Computed properties of Al4BP5 (I-4m2)

This crystal was derived from Ga4BP5 (I-4m2; itself made from GaP by substitution) by replacing Ga by Al.

How was it computed?
We optimised the atoms and lattice with plane-wave r2SCAN, keeping the symmetry. We then ran the hybrid HSE06 on the result.

Computing times, on virtual CPUs of a shared AMD EPYC server
Method | k-points | One run
r2SCAN | 8×8×8 | 66 s on 1 CPU
r2SCAN+rVV10 | 8×8×8 | 48 s on 1 CPU
CAM-B3LYP | 4×4×4 | 1.7 min on 1 CPU
HSE06 | 4×4×4 | 50 s on 1 CPU
One run is the wall time to compute the 10-atom cell from scratch, at fixed geometry with those k-points, plus any analysis of its bands, orbitals and charges, which differs between methods.

The formation energy's elemental references include orthorhombic P. For the thermal conductivity, force constants were fitted to randomly displaced supercells, with k-meshes of their own, for the phonons' Boltzmann equation with three-phonon, four-phonon and isotope scattering. The crystal is perfect, ordered and at its 0 K volume, and conduction and scattering by electrons are left out. With r2SCAN or PBEsol, half of about 90 measured crystals came within a fifth and nine in ten within a factor of 2, not counting the softest and most anharmonic, for which no value is given. A random alloy can conduct several times less than an ordered one, and tens of times less if its masses differ widely. A learned potential lacks long-range dipole forces, and is typically 10 to 25% from DFT.

Where are the atoms?
The crystal is tetragonal (I-4m2). Its primitive cell in fractional coordinates:
a, b, c = 3.715, 3.715, 13.796 Å; α, β, γ = 97.74°, 82.26°, 90°
B 0 0 0
P 0.145 0.355 0.71
P 0.5395 0.9605 0.921
P 0.9605 0.5395 0.079
P 0.355 0.145 0.29
P 0.75 0.75 0.5
Al 0.8025 0.1975 0.395
Al 0.1975 0.8025 0.605
Al 0.5926 0.4074 0.8148
Al 0.4074 0.5926 0.1852

What does the calculation predict?
Method | Band gap (eV) | Formation energy (eV/atom) | Volume per atom (Å³) | Mean lattice thermal conductivity at 300 K (W/(m K))
r2SCAN | 1.29 | −0.533 | 18.69 | 36.0
HSE06 | 1.77 | n/a | n/a | n/a

In r2SCAN the gap is nearly direct; the valence edge is mainly P p; the conduction edge is mainly B p and P s. CAM-B3LYP typically makes a semiconductor's gap 2.5 eV too wide. The hybrid CAM-B3LYP in a DFT program disagrees on the band gap, giving 4.63 eV. PBEsol in a DFT program disagrees on the formation energy, giving −0.396 eV/atom.

What is known of its stability?
At 0 K, r2SCAN finds no imaginary vibration at the zone centre.